Crystal record: Sc2InTe2S2 (C2/m)

This crystal was built from Sc3Te2S2 (C2/m) by replacing 33.3% of the Sc by In in an ordered pattern.

We optimised the atoms and lattice with plane-wave PBEsol in our DFT code, keeping the symmetry. For comparison we relaxed it with the hybrid HSE06 (our DFT code) and the machine-learned potential PET-OMat-S.

Computing times, on virtual CPUs of a shared AMD EPYC server
Method | k-points | One run
PBEsol (our DFT code) | 11×11×6 | 1.9 min on 1 CPU
TM (VASP) | 11×11×6 | not given
HSE06 (our DFT code) | 9×9×5 | 54 s on 8 CPUs
RPA@r2SCAN (VASP) | n/a | not given
PET-OMat-S | n/a | under 1 s on 1 CPU
One run is the wall time to compute the 7-atom cell from scratch, at fixed geometry with those k-points, plus any analysis of its bands, orbitals and charges, which differs between methods. The RPA's time for a cell covers about twenty starts of its program, on the primitive cell and several k-meshes, which count as one run.

The cell's proportions changed by 23% as it relaxed. The formation energy's elemental references include the S8 molecule. HSE06 tends to make a metal's bands too wide and its moments too large, so a GGA is often nearer to measurement. The density of states is a broadened average over interpolated bands, and can be 20% or more from the value at the Fermi level itself.

The crystal is monoclinic (C2/m). Its primitive cell in extended XYZ format, in Å:
7
Lattice="7.357 -1.8105 0.286 7.357 1.8105 0.286 -0.8876 0 6.772" pbc="T T T"
S 5.039 0 0.828
S 8.787 0 6.516
In 0 0 0
Sc 2.936 0 5.38
Sc 10.891 0 1.964
Te 1.509 0 2.783
Te 12.318 0 4.561

Property | Method and value
Formation energy (eV/atom) | PBEsol gives −1.190, HSE06 gives −1.327, PET-OMat-S gives −1.182
Volume per atom (Å³) | PBEsol gives 25.90, HSE06 gives 28.25, PET-OMat-S gives 28.02
Bulk modulus (GPa) | PET-OMat-S gives 25
Density of states within 0.4 eV of E_F (states/eV per atom) | PBEsol gives 0.33, HSE06 gives 0.15

It has no band gap in PBEsol, and the states at the Fermi level are mainly Te p and Sc d. It has none in HSE06 either. r2SCAN in our DFT code has no result, as it relaxes the crystal to another structure. The hybrid HISS in our DFT code has no result, as it relaxes the crystal to another structure.

At 0 K, PBEsol finds no imaginary vibration at the zone centre. The RPA's numerical error is about 5 meV per atom in a crystal with a clear gap and 15 in one without, or at times three times that, so it doesn't resolve smaller differences. In RPA@r2SCAN (VASP), at the PBEsol geometry and so with some strain energy, this crystal's formation energy from the elements is −1.338 eV/atom.